Relaxed structures: NbRhPtCu

In NbRhPtCu, one Pt atom in 8 was replaced by Fe, Ni or Pd. All runs used one cell of 32 atoms, in which the atoms and the lattice relaxed.

Fe substituting for Pt in NbRhPtCu (I-4m2), 1 in 8, spin-polarized, relaxed in r2SCAN:
{"group": "I-4m2", "cell": {"a": 7.848, "c": 14.96}, "sites": [["Cu", "8i", 0, 0.2451, 0.1234], ["Cu", "8i", 0, 0.2496, 0.6251], ["Fe", "2a", 0, 0, 0], ["Nb", "8i", 0, 0.2495, 0.8758], ["Nb", "8i", 0, 0.2502, 0.3747], ["Pt", "2b", 0, 0, 0.5], ["Pt", "4f", 0, 0.5, 0.0008], ["Pt", "8h", 0.2497, 0.2503, 0.25], ["Rh", "2c", 0, 0.5, 0.25], ["Rh", "2d", 0, 0.5, 0.75], ["Rh", "4e", 0, 0, 0.2499], ["Rh", "8g", 0.2467, 0.2467, 0]]}

Fe substituting for Pt in NbRhPtCu (I-4m2), 1 in 8, spin-polarized, relaxed in PBEsol:
{"group": "I-4m2", "cell": {"a": 7.786, "c": 14.909}, "sites": [["Cu", "8i", 0, 0.2463, 0.1231], ["Cu", "8i", 0, 0.2507, 0.6252], ["Fe", "2a", 0, 0, 0], ["Nb", "8i", 0, 0.2454, 0.8774], ["Nb", "8i", 0, 0.2499, 0.3745], ["Pt", "2b", 0, 0, 0.5], ["Pt", "4f", 0, 0.5, 0.0003], ["Pt", "8h", 0.2499, 0.2501, 0.75], ["Rh", "2c", 0, 0.5, 0.25], ["Rh", "2d", 0, 0.5, 0.75], ["Rh", "4e", 0, 0, 0.2504], ["Rh", "8g", 0.247, 0.247, 0]]}

Ni substituting for Pt in NbRhPtCu (I-4m2), 1 in 8, relaxed in r2SCAN:
{"group": "I-4m2", "cell": {"a": 7.842, "c": 14.923}, "sites": [["Cu", "8i", 0, 0.2456, 0.1231], ["Cu", "8i", 0, 0.2506, 0.6249], ["Nb", "8i", 0, 0.2465, 0.8767], ["Nb", "8i", 0, 0.2506, 0.375], ["Ni", "2a", 0, 0, 0], ["Pt", "2b", 0, 0, 0.5], ["Pt", "4f", 0, 0.5, 0.0004], ["Pt", "8h", 0.2499, 0.2501, 0.25], ["Rh", "2c", 0, 0.5, 0.25], ["Rh", "2d", 0, 0.5, 0.75], ["Rh", "4e", 0, 0, 0.25], ["Rh", "8g", 0.2464, 0.2464, 0]]}

Ni substituting for Pt in NbRhPtCu (I-4m2), 1 in 8, relaxed in PBEsol:
{"group": "I-4m2", "cell": {"a": 7.78, "c": 14.915}, "sites": [["Cu", "8i", 0, 0.2461, 0.1233], ["Cu", "8i", 0, 0.2506, 0.6249], ["Nb", "8i", 0, 0.2465, 0.8766], ["Nb", "8i", 0, 0.2506, 0.375], ["Ni", "2a", 0, 0, 0], ["Pt", "2b", 0, 0, 0.5], ["Pt", "4f", 0, 0.5, 0.0004], ["Pt", "8h", 0.2499, 0.2501, 0.25], ["Rh", "2c", 0, 0.5, 0.25], ["Rh", "2d", 0, 0.5, 0.75], ["Rh", "4e", 0, 0, 0.25], ["Rh", "8g", 0.2465, 0.2465, 0]]}

Pd substituting for Pt in NbRhPtCu (I-4m2), 1 in 8, relaxed in r2SCAN:
{"group": "I-4m2", "cell": {"a": 7.867, "c": 14.953}, "sites": [["Cu", "8i", 0, 0.2493, 0.1248], ["Cu", "8i", 0, 0.2495, 0.625], ["Nb", "8i", 0, 0.2503, 0.3752], ["Nb", "8i", 0, 0.251, 0.8748], ["Pd", "2a", 0, 0, 0], ["Pt", "2b", 0, 0, 0.5], ["Pt", "4f", 0, 0.5, 0.0004], ["Pt", "8h", 0.2498, 0.2502, 0.25], ["Rh", "2c", 0, 0.5, 0.25], ["Rh", "2d", 0, 0.5, 0.75], ["Rh", "4e", 0, 0, 0.2491], ["Rh", "8g", 0.2496, 0.2496, 0]]}

Pd substituting for Pt in NbRhPtCu (I-4m2), 1 in 8, relaxed in PBEsol:
{"group": "I-4m2", "cell": {"a": 7.803, "c": 14.948}, "sites": [["Cu", "8i", 0, 0.2493, 0.1249], ["Cu", "8i", 0, 0.2496, 0.625], ["Nb", "8i", 0, 0.2503, 0.3752], ["Nb", "8i", 0, 0.2507, 0.8749], ["Pd", "2a", 0, 0, 0], ["Pt", "2b", 0, 0, 0.5], ["Pt", "4f", 0, 0.5, 0.0003], ["Pt", "8h", 0.2498, 0.2502, 0.25], ["Rh", "2c", 0, 0.5, 0.25], ["Rh", "2d", 0, 0.5, 0.75], ["Rh", "4e", 0, 0, 0.2493], ["Rh", "8g", 0.2496, 0.2496, 0]]}

Pd substituting for Pt in NbRhPtCu (I-4m2), 1 in 8, relaxed in HSE06:
{"group": "I-4m2", "cell": {"a": 7.864, "c": 14.857}, "sites": [["Cu", "8i", 0, 0.2494, 0.625], ["Cu", "8i", 0, 0.2495, 0.1248], ["Nb", "8i", 0, 0.2504, 0.3753], ["Nb", "8i", 0, 0.2511, 0.8747], ["Pd", "2a", 0, 0, 0], ["Pt", "2b", 0, 0, 0.5], ["Pt", "4f", 0, 0.5, 0.0004], ["Pt", "8h", 0.2498, 0.2502, 0.25], ["Rh", "2c", 0, 0.5, 0.25], ["Rh", "2d", 0, 0.5, 0.75], ["Rh", "4e", 0, 0, 0.2489], ["Rh", "8g", 0.2497, 0.2497, 0]]}
